Relaxed structures: HfFeIrGa

Superlattices of HfFeIrGa and HfFeIrAl were built with (001) interfaces. Each has n planes of Ga and then n of Al, and n was varied. Each stands free: its atoms and lattice relaxed, so the two kinds of layer share one in-plane lattice. The two pure crystals are given unstrained, in the same structure.

HfFeIrGa (F-43m), relaxed in HSE06 (VASP):
{"group": "F-43m", "cell": {"a": 6.143}, "sites": [["Fe", "4c", 0.25, 0.25, 0.25], ["Ga", "4b", 0, 0, 0.5], ["Hf", "4a", 0, 0, 0], ["Ir", "4d", 0.25, 0.25, 0.75]]}

HfFeIrGa (F-43m), relaxed in PBEsol (VASP):
{"group": "F-43m", "cell": {"a": 6.113}, "sites": [["Fe", "4c", 0.25, 0.25, 0.25], ["Ga", "4b", 0, 0, 0.5], ["Hf", "4a", 0, 0, 0], ["Ir", "4d", 0.25, 0.25, 0.75]]}

Hf2Fe2Ir2AlGa (P-4m2), 1 + 1 superlattice, relaxed in PBEsol (VASP):
{"group": "P-4m2", "cell": {"a": 4.322, "c": 6.113}, "sites": [["Al", "1b", 0.5, 0.5, 0], ["Fe", "2g", 0, 0.5, 0.7506], ["Ga", "1d", 0, 0, 0.5], ["Hf", "1a", 0, 0, 0], ["Hf", "1c", 0.5, 0.5, 0.5], ["Ir", "2g", 0, 0.5, 0.2475]]}

Hf2Fe2Ir2AlGa (P-4m2), 1 + 1 superlattice, relaxed in r2SCAN (VASP):
{"group": "P-4m2", "cell": {"a": 4.342, "c": 6.142}, "sites": [["Al", "1b", 0.5, 0.5, 0], ["Fe", "2g", 0, 0.5, 0.751], ["Ga", "1d", 0, 0, 0.5], ["Hf", "1a", 0, 0, 0], ["Hf", "1c", 0.5, 0.5, 0.5], ["Ir", "2g", 0, 0.5, 0.2473]]}

Hf2Fe2Ir2AlGa (P-4m2), 2 + 2 superlattice, relaxed in HSE06 (VASP):
{"group": "P-4m2", "cell": {"a": 4.34, "c": 12.281}, "sites": [["Al", "2g", 0, 0.5, 0.8754], ["Fe", "1a", 0, 0, 0], ["Fe", "1d", 0, 0, 0.5], ["Fe", "2f", 0.5, 0.5, 0.2488], ["Ga", "2g", 0, 0.5, 0.3747], ["Hf", "2g", 0, 0.5, 0.125], ["Hf", "2g", 0, 0.5, 0.6251], ["Ir", "1b", 0.5, 0.5, 0], ["Ir", "1c", 0.5, 0.5, 0.5], ["Ir", "2e", 0, 0, 0.2484]]}

Hf2Fe2Ir2AlGa (P-4m2), 2 + 2 superlattice, relaxed in PBEsol (VASP):
{"group": "P-4m2", "cell": {"a": 4.323, "c": 12.219}, "sites": [["Al", "2g", 0, 0.5, 0.8754], ["Fe", "1a", 0, 0, 0], ["Fe", "1d", 0, 0, 0.5], ["Fe", "2f", 0.5, 0.5, 0.2493], ["Ga", "2g", 0, 0.5, 0.3746], ["Hf", "2g", 0, 0.5, 0.1252], ["Hf", "2g", 0, 0.5, 0.6248], ["Ir", "1b", 0.5, 0.5, 0], ["Ir", "1c", 0.5, 0.5, 0.5], ["Ir", "2e", 0, 0, 0.2487]]}

Hf2Fe2Ir2AlGa (P-4m2), 2 + 2 superlattice, relaxed in r2SCAN (VASP):
{"group": "P-4m2", "cell": {"a": 4.342, "c": 12.281}, "sites": [["Al", "2g", 0, 0.5, 0.8754], ["Fe", "1a", 0, 0, 0], ["Fe", "1d", 0, 0, 0.5], ["Fe", "2f", 0.5, 0.5, 0.2491], ["Ga", "2g", 0, 0.5, 0.3746], ["Hf", "2g", 0, 0.5, 0.1251], ["Hf", "2g", 0, 0.5, 0.6249], ["Ir", "1b", 0.5, 0.5, 0], ["Ir", "1c", 0.5, 0.5, 0.5], ["Ir", "2e", 0, 0, 0.2485]]}

HfFeIrAl (F-43m), relaxed in PBEsol (VASP):
{"group": "F-43m", "cell": {"a": 6.112}, "sites": [["Al", "4b", 0, 0, 0.5], ["Fe", "4c", 0.25, 0.25, 0.25], ["Hf", "4a", 0, 0, 0], ["Ir", "4d", 0.25, 0.25, 0.75]]}
